Ga6N5P (P-6m2)

Ga6N5P was modelled from B6N5P (P-6m2; itself made from BN by substitution) by replacing B by Ga.

PBE+D3(BJ): plane-wave DFT (Quantum ESPRESSO), gave the structure
HSE06@PBE: hybrid DFT (GPAW), at the PBE+D3(BJ) geometry
PET-OMat-S+D3(BJ): machine-learned potential, relaxed for itself

Computing times, on virtual CPUs of a shared server
Method | k-points | One run
PBE+D3(BJ) (Quantum ESPRESSO) | 9×9×1 | 3 min on 4 CPUs
r2SCAN+D3(BJ) (VASP) | 9×9×1 | not given
HSE06@PBE (GPAW) | 5×5×1 | not given
PET-OMat-S+D3(BJ) | n/a | under 1 s on 1 CPU
One run is the wall time to compute the 12-atom cell from scratch, at fixed geometry with those k-points, plus any analysis of its bands, orbitals and charges, which differs between methods.

The cell's proportions changed by 22% as it relaxed. A machine-learned potential finds that this structure, once disturbed, distorts and gains at least 537 meV per atom. The formation energy's elemental references include orthorhombic P.

The crystal is hexagonal, P-6m2 (No. 187), with a = 3.355 Å, c = 20.694 Å. Its sites are Ga 2i (2/3, 1/3, 0.1663), 2i (2/3, 1/3, 0.3323), 1e (2/3, 1/3, 0), 1f (2/3, 1/3, 1/2); N 2h (1/3, 2/3, 0.3323), 2g (0, 0, 0.1663), 1c (1/3, 2/3, 0); P 1b (0, 0, 1/2).

At 0 K, PET-OMat-S+D3(BJ) finds it unstable, with imaginary vibration at the zone centre (down to 325i cm⁻¹). In PBE+D3(BJ) it is unstable against its elements.

Method | Band gap (eV) | Formation energy (eV/atom) | Volume per atom (Å³)
PBE+D3(BJ) | 0.25 | 0.228 | 16.81
HSE06@PBE | 0.98 | n/a | n/a
PET-OMat-S+D3(BJ) | n/a | 0.199 | 17.09

The PBE+D3(BJ) gap is so narrow that the bands may be crossed or inverted. The tight-binding model GFN1-xTB has no result, as it relaxes the crystal to another structure.